Relaxed structures: K2HgSnSe4

In K2HgSnSe4, every K atom was replaced by Na or Rb. Each began in the structure of K2HgSnSe4, and the atoms and the lattice relaxed within its symmetry.

K2HgSnSe4 (I-42m), relaxed in PBEsol (VASP):
{"group": "I-42m", "cell": {"a": 8.01, "c": 6.971}, "sites": [["Hg", "2a", 0, 0, 0], ["K", "4c", 0, 0.5, 0], ["Se", "8i", 0.1747, 0.1747, 0.733], ["Sn", "2b", 0, 0, 0.5]]}

K2HgSnSe4 (I-42m), relaxed in LDA (GPAW):
{"group": "I-42m", "cell": {"a": 7.824, "c": 6.857}, "sites": [["Hg", "2a", 0, 0, 0], ["K", "4c", 0, 0.5, 0], ["Se", "8i", 0.1781, 0.1781, 0.7338], ["Sn", "2b", 0, 0, 0.5]]}

Na2HgSnSe4 (I-42m), relaxed in LDA (GPAW):
{"group": "I-42m", "cell": {"a": 7.499, "c": 6.728}, "sites": [["Hg", "2a", 0, 0, 0], ["Na", "4c", 0, 0.5, 0], ["Se", "8i", 0.1883, 0.1883, 0.7321], ["Sn", "2b", 0, 0, 0.5]]}

Na2HgSnSe4 (I-42m), relaxed in r2SCAN (VASP):
{"group": "I-42m", "cell": {"a": 7.715, "c": 6.923}, "sites": [["Hg", "2a", 0, 0, 0], ["Na", "4c", 0, 0.5, 0], ["Se", "8i", 0.1829, 0.1829, 0.7286], ["Sn", "2b", 0, 0, 0.5]]}

Rb2HgSnSe4 (I-42m), relaxed in LDA (GPAW):
{"group": "I-42m", "cell": {"a": 8.059, "c": 6.938}, "sites": [["Hg", "2a", 0, 0, 0], ["Rb", "4c", 0, 0.5, 0], ["Se", "8i", 0.1714, 0.1714, 0.7342], ["Sn", "2b", 0, 0, 0.5]]}

Rb2HgSnSe4 (I-42m), relaxed in r2SCAN (VASP):
{"group": "I-42m", "cell": {"a": 8.371, "c": 7.135}, "sites": [["Hg", "2a", 0, 0, 0], ["Rb", "4c", 0, 0.5, 0], ["Se", "8i", 0.1653, 0.1653, 0.7307], ["Sn", "2b", 0, 0, 0.5]]}

Rb2HgSnSe4 (I-42m), relaxed in HSE06 (VASP):
{"group": "I-42m", "cell": {"a": 8.44, "c": 7.14}, "sites": [["Hg", "2a", 0, 0, 0], ["Rb", "4c", 0, 0.5, 0], ["Se", "8i", 0.1626, 0.1626, 0.7308], ["Sn", "2b", 0, 0, 0.5]]}

Rb2HgSnSe4 (I-42m), held on the lattice of K2HgSnSe4, relaxed in PBEsol (VASP):
{"group": "I-42m", "cell": {"a": 8.01, "c": 6.971}, "sites": [["Hg", "2a", 0, 0, 0], ["Rb", "4c", 0, 0.5, 0], ["Se", "8i", 0.1734, 0.1734, 0.7342], ["Sn", "2b", 0, 0, 0.5]]}

Rb2HgSnSe4 (I-42m), held on the lattice of K2HgSnSe4, relaxed in LDA (GPAW):
{"group": "I-42m", "cell": {"a": 7.825, "c": 6.857}, "sites": [["Hg", "2a", 0, 0, 0], ["Rb", "4c", 0, 0.5, 0], ["Se", "8i", 0.1765, 0.1765, 0.7352], ["Sn", "2b", 0, 0, 0.5]]}

Rb2HgSnSe4 (I-42m), held on the lattice of K2HgSnSe4, relaxed in r2SCAN (VASP):
{"group": "I-42m", "cell": {"a": 8.122, "c": 7.06}, "sites": [["Hg", "2a", 0, 0, 0], ["Rb", "4c", 0, 0.5, 0], ["Se", "8i", 0.1702, 0.1702, 0.7318], ["Sn", "2b", 0, 0, 0.5]]}

Rb2HgSnSe4 (I-42m), held on the lattice of K2HgSnSe4, relaxed in HSE06 (VASP):
{"group": "I-42m", "cell": {"a": 8.192, "c": 7.063}, "sites": [["Hg", "2a", 0, 0, 0], ["Rb", "4c", 0, 0.5, 0], ["Se", "8i", 0.1676, 0.1676, 0.7318], ["Sn", "2b", 0, 0, 0.5]]}
